Computed properties of HfZrSnSiS8 (Pmmm)

HfZrSnSiS8 was built from HfGe2SiO8 (Pmmm; itself made from GeO2 by substitution) by replacing 50% of the Ge by Sn in an ordered pattern, then replacing Ge by Zr, then replacing O by S.

Method
The geometry is from PBEsol (VASP, 520 eV cutoff) under symmetry constraints. Values from the machine-learned potential MACE-MPA-0 follow a separate relaxation.

Computing times, on virtual CPUs of a shared server
Method | k-points | One run
PBEsol (VASP) | 8×4×4 | 2.6 min on 4 CPUs
MACE-MPA-0 | n/a | under 1 s on 1 CPU
One run is the wall time to compute the 12-atom cell from scratch, at fixed geometry with those k-points, plus any analysis of its bands, orbitals and charges, which differs between methods.

A machine-learned potential finds that this structure, once disturbed, distorts and gains at least 35 meV per atom. The density of states is a broadened average over interpolated bands, and can be 20% or more from the value at the Fermi level itself. The formation energy's elemental references include the S8 molecule.

Structure
data_HfZrSnSiS8
_symmetry_space_group_name_H-M 'Pmmm'
_symmetry_Int_Tables_number 47
_cell_length_a 3.579
_cell_length_b 8.404
_cell_length_c 8.481
_cell_angle_alpha 90
_cell_angle_beta 90
_cell_angle_gamma 90
loop_
_atom_site_label
_atom_site_fract_x
_atom_site_fract_y
_atom_site_fract_z
S1 0 0 0.3247
S2 0.5 0.2906 0.5
S3 0 0.5 0.1983
S4 0.5 0.2004 0
Si1 0.5 0 0.5
Sn1 0 0 0
Zr1 0 0.5 0.5
Hf1 0.5 0.5 0

Properties
Property | Method and value
Formation energy (eV/atom) | PBEsol gives −0.871, MACE-MPA-0 gives −0.783
Volume per atom (Å³) | PBEsol gives 21.26, MACE-MPA-0 gives 21.82
Density of states within 0.4 eV of E_F (states/eV per atom) | PBEsol gives 0.13

It has no band gap in PBEsol, and the states at the Fermi level are mainly S p.

Stability
At 0 K, MACE-MPA-0 finds it unstable, with imaginary vibration at the zone centre (down to 177i cm⁻¹).